Crystal record: Y2Co5As2 (P4/mmm)

This crystal was built from Y2Rh5P2 (P4/mmm) by replacing Rh by Co, then replacing P by As.

Method
Structure relaxed by PBEsol in the program VASP. Also run on that structure: the hybrid HSE06 (our DFT code).

Computing times, on virtual CPUs of a shared AMD EPYC server
Method | k-points | One run
PBEsol (VASP) | 8×8×4 | not given
MS-PBEl (VASP) | 8×8×4 | not given
r2SCAN (our DFT code) | 8×8×4 | 69 s on 1 CPU
HSE06 (our DFT code) | 8×8×4 | 53 s on 12 CPUs
HSEsol (our DFT code) | 8×8×4 | 57 s on 12 CPUs
PBEsol+DMFT (w2dynamics) | 10×10×4 | not given
One run is the wall time to compute the 9-atom cell from scratch, at fixed geometry with those k-points, plus any analysis of its bands, orbitals and charges, which differs between methods. DMFT's k-points and times are for primitive cells, which can have fewer atoms, and one run covers its bands and all the iterations of its loop.

The anisotropy is the energy with the spins across an axis, as a mean over such directions, less that with them along it. Here that axis is the crystal's main axis of symmetry. It is the spin-orbit part alone, with no dipolar or shape energy, for a perfectly ordered crystal at 0 K, from the magnetic force theorem on a finer k-mesh than the one listed (in the first method, 16×16×8). In tests on 17 metals, PBEsol gave the measured sign for 16, but came within a factor of two for only 10. HSE06 tends to make a metal's bands too wide and its moments too large, so a GGA is often nearer to measurement. Bulk Y2Co5As2 was computed with parallel spins. At its relaxed geometry under PBEsol, the lower of two antiparallel starts ends within 15 meV per magnetic atom, so the true order is left open.

Structure
The crystal is tetragonal (P4/mmm). Its primitive cell in JSON:
{"lattice_angstrom": [[-3.9487, 0.0, 0.0], [0.0, -3.9487, 0.0], [0.0, 0.0, 8.39]], "species": ["As", "As", "Y", "Y", "Co", "Co", "Co", "Co", "Co"], "fractional": [[0.5, 0.5, 0.3421], [0.5, 0.5, 0.6579], [0.0, 0.0, 0.0], [0.0, 0.0, 0.5], [0.5, 0.5, 0.0], [0.0, 0.5, 0.2198], [0.0, 0.5, 0.7802], [0.5, 0.0, 0.2198], [0.5, 0.0, 0.7802]]}

Properties
Method | Formation energy (eV/atom) | Spin moment per atom (μB) | Volume per atom (Å³) | Magnetocrystalline anisotropy (positive for an easy axis), in meV/atom
PBEsol | −0.373 | 0.09 | 14.54 | −0.036
HSE06 | n/a | 0.65 | n/a | n/a

It has no band gap in PBEsol, and the states at the Fermi level are mainly Co d. It has none in HSE06 or HSEsol either. Dynamical mean-field theory (PBEsol+DMFT in w2dynamics; U = 7.3 eV and J = 0.88 eV on Co d; a static U of 2 eV on As p) describes the paramagnet at 600 K. Such results depend on U and J, and some true Mott insulators stay metals. The paramagnet is a Fermi liquid. It has a mass enhancement of 1.9 and unscreened d moments of up to 0.7 μB.

Stability
At 0 K, PBEsol in our DFT code finds no imaginary vibration at the zone centre, though r2SCAN in our DFT code finds almost no stiffness against one strain.